Relaxed structures: NdMn2Si2

In NdMn2Si2, every Nd atom was replaced by Y, La or Sm. Each began in the structure of NdMn2Si2, and the atoms and the lattice relaxed within its symmetry.

LaMn2Si2 (I4/mmm), spin-polarized, relaxed in PBEsol (VASP):
{"group": "I4/mmm", "cell": {"a": 3.964, "c": 10.486}, "sites": [["La", "2a", 0, 0, 0], ["Mn", "4d", 0, 0.5, 0.25], ["Si", "4e", 0, 0, 0.3713]]}

SmMn2Si2 (I4/mmm), spin-polarized, relaxed in PBEsol (VASP):
{"group": "I4/mmm", "cell": {"a": 3.881, "c": 10.393}, "sites": [["Mn", "4d", 0, 0.5, 0.25], ["Si", "4e", 0, 0, 0.3763], ["Sm", "2a", 0, 0, 0]]}
